Relaxed structures: AlN

A uniaxial stress strained AlN along [0001]. Positive strain is tensile. The atoms and the rest of the lattice relaxed, so that the only stress is the imposed one.

AlN (P63mc), -2% uniaxial strain along [0001], relaxed in r2SCAN (VASP):
{"group": "P6_3mc", "cell": {"a": 3.118, "c": 4.876}, "sites": [["Al", "2b", "1/3", "2/3", 0.9992], ["N", "2b", "1/3", "2/3", 0.3858]]}

AlN (P63mc), -2% uniaxial strain along [0001], relaxed in PBEsol (Quantum ESPRESSO):
{"group": "P6_3mc", "cell": {"a": 3.127, "c": 4.883}, "sites": [["Al", "2b", "1/3", "2/3", 0.9989], ["N", "2b", "1/3", "2/3", 0.3861]]}

AlN (P63mc), +2% uniaxial strain along [0001], relaxed in r2SCAN (VASP):
{"group": "P6_3mc", "cell": {"a": 3.094, "c": 5.075}, "sites": [["Al", "2b", "1/3", "2/3", 0.0036], ["N", "2b", "1/3", "2/3", 0.3814]]}

AlN (P63mc), +2% uniaxial strain along [0001], other dimensions held, relaxed in r2SCAN (VASP):
{"group": "P6_3mc", "cell": {"a": 3.105, "c": 5.075}, "sites": [["Al", "2b", "1/3", "2/3", 0.0033], ["N", "2b", "1/3", "2/3", 0.3817]]}
